Computed properties of SnSiS2Te2 (Pm)

This crystal was modelled from SnGeS2Te2 (Pm; itself made from SnSSe by substitution) by replacing Ge by Si.

Method
PBE+D3(BJ): plane-wave DFT (GPAW), gave the structure

Computing times, on virtual CPUs of a shared server
Method | k-points | One run
PBE+D3(BJ) (GPAW) | 6×10×6 | 3.4 min on 2 CPUs
One run is the wall time to compute the 6-atom cell from scratch, at fixed geometry with those k-points, plus any analysis of its bands, orbitals and charges, which differs between methods.

The cell's proportions changed by 27% as it relaxed. The density of states is a broadened average over interpolated bands, and can be 20% or more from the value at the Fermi level itself. The formation energy's elemental references include the S8 molecule.

Structure
The crystal is monoclinic (Pm). Its primitive cell in extended XYZ format, in Å:
6
Lattice="6.2406 0 -0.1205 0 3.549 0 -0.1388 0 6.5564" pbc="T T T"
S 4.711 0 5.141
S 4.605 1.774 2.341
Si 6.007 1.774 4.23
Sn 6.003 0 1.03
Te 1.592 1.774 6.339
Te 1.559 0 3.385

Properties
Property | PBE+D3(BJ)
Formation energy (eV/atom) | −0.213
Volume per atom (Å³) | 24.19
Density of states at E_F (states/eV per atom) | 0.37

It has no band gap in PBE+D3(BJ), and the states at the Fermi level are mainly Te p and S p. Local-orbital optB88-vdW in the program CP2K has no result, as it relaxes the crystal to another structure.